Relaxed structures: Mg2LaNi9

In Mg2LaNi9, every Ni atom was replaced by Co, Pd or Pt. Each began in the structure of Mg2LaNi9, and the atoms and the lattice relaxed within its symmetry.

Mg2LaPd9 (R-3m), held on the lattice of Mg2LaNi9, relaxed in PBEsol (VASP):
{"group": "R-3m", "cell": {"a": 4.83, "c": 23.447}, "sites": [["La", "3a", 0, 0, 0], ["Mg", "6c", 0, 0, 0.144], ["Pd", "3b", 0, 0, 0.5], ["Pd", "6c", 0, 0, 0.334], ["Pd", "18h", 0.0064, 0.5032, 0.9122]]}
